Relaxed structures: WSeTe

In WSeTe, one Se atom in 8 was replaced by P, As or Sb. All runs used one cell of 24 atoms, in which the atoms and the lattice relaxed.

P substituting for Se in WSeTe (P63mc), 1 in 8, relaxed in r2SCAN+D3(BJ) (VASP):
{"group": "P3m1", "cell": {"a": 6.845, "c": 13.348}, "sites": [["P", "1a", 0, 0, 0.867], ["Se", "1c", "2/3", "1/3", 0.3735], ["Se", "3d", 0.0014, 0.5007, 0.8796], ["Se", "3d", 0.1669, 0.3339, 0.3738], ["Te", "1a", 0, 0, 0.6181], ["Te", "1c", "2/3", "1/3", 0.1146], ["Te", "3d", 0.1659, 0.3318, 0.1141], ["Te", "3d", 0.5006, 0.0011, 0.6219], ["W", "1a", 0, 0, 0.2539], ["W", "1c", "2/3", "1/3", 0.7612], ["W", "3d", 0.0005, 0.5002, 0.2532], ["W", "3d", 0.1634, 0.3268, 0.7614]]}

As substituting for Se in WSeTe (P63mc), 1 in 8, relaxed in r2SCAN+D3(BJ) (VASP):
{"group": "P3m1", "cell": {"a": 6.857, "c": 13.346}, "sites": [["As", "1a", 0, 0, 0.8777], ["Se", "1c", "2/3", "1/3", 0.3732], ["Se", "3d", 0.0008, 0.5004, 0.8785], ["Se", "3d", 0.1668, 0.3336, 0.3735], ["Te", "1a", 0, 0, 0.6206], ["Te", "1c", "2/3", "1/3", 0.1146], ["Te", "3d", 0.1661, 0.3322, 0.1142], ["Te", "3d", 0.5007, 0.0014, 0.6206], ["W", "1a", 0, 0, 0.2534], ["W", "1c", "2/3", "1/3", 0.7602], ["W", "3d", 0.0005, 0.5002, 0.2531], ["W", "3d", 0.166, 0.332, 0.7602]]}

As substituting for Se in WSeTe (P63mc), 1 in 8, relaxed in PBE+D3(BJ) (VASP):
{"group": "P3m1", "cell": {"a": 6.8, "c": 13.02}, "sites": [["As", "1a", 0, 0, 0.8834], ["Se", "1c", "2/3", "1/3", 0.3783], ["Se", "3d", 0.0008, 0.5004, 0.8828], ["Se", "3d", 0.1668, 0.3336, 0.3788], ["Te", "1a", 0, 0, 0.6152], ["Te", "1c", "2/3", "1/3", 0.1099], ["Te", "3d", 0.1659, 0.3318, 0.1092], ["Te", "3d", 0.5006, 0.0011, 0.6149], ["W", "1a", 0, 0, 0.2542], ["W", "1c", "2/3", "1/3", 0.76], ["W", "3d", 0.0007, 0.5004, 0.2537], ["W", "3d", 0.1661, 0.3322, 0.7601]]}

Sb substituting for Se in WSeTe (P63mc), 1 in 8, relaxed in r2SCAN+D3(BJ) (VASP):
{"group": "P3m1", "cell": {"a": 6.881, "c": 13.429}, "sites": [["Sb", "1a", 0, 0, 0.8914], ["Se", "1c", "2/3", "1/3", 0.3734], ["Se", "3d", 0.1665, 0.333, 0.3736], ["Se", "3d", 0.5001, 0.0002, 0.8753], ["Te", "1a", 0, 0, 0.6237], ["Te", "1c", "2/3", "1/3", 0.1166], ["Te", "3d", 0.1667, 0.3334, 0.1166], ["Te", "3d", 0.5012, 0.0024, 0.6177], ["W", "1a", 0, 0, 0.2539], ["W", "1c", "2/3", "1/3", 0.7575], ["W", "3d", 0.0001, 0.5, 0.2544], ["W", "3d", 0.1704, 0.3407, 0.757]]}

Sb substituting for Se in WSeTe (P63mc), 1 in 8, relaxed in PBE+D3(BJ) (VASP):
{"group": "P3m1", "cell": {"a": 6.821, "c": 13.118}, "sites": [["Sb", "1a", 0, 0, 0.8958], ["Se", "1c", "2/3", "1/3", 0.3786], ["Se", "3d", 0.1665, 0.333, 0.3789], ["Se", "3d", 0.5, 0, 0.8798], ["Te", "1a", 0, 0, 0.618], ["Te", "1c", "2/3", "1/3", 0.1118], ["Te", "3d", 0.1667, 0.3334, 0.1121], ["Te", "3d", 0.5011, 0.0022, 0.6122], ["W", "1a", 0, 0, 0.2547], ["W", "1c", "2/3", "1/3", 0.7573], ["W", "3d", 0.1703, 0.3405, 0.7565], ["W", "3d", 0.5, 0.0001, 0.2552]]}
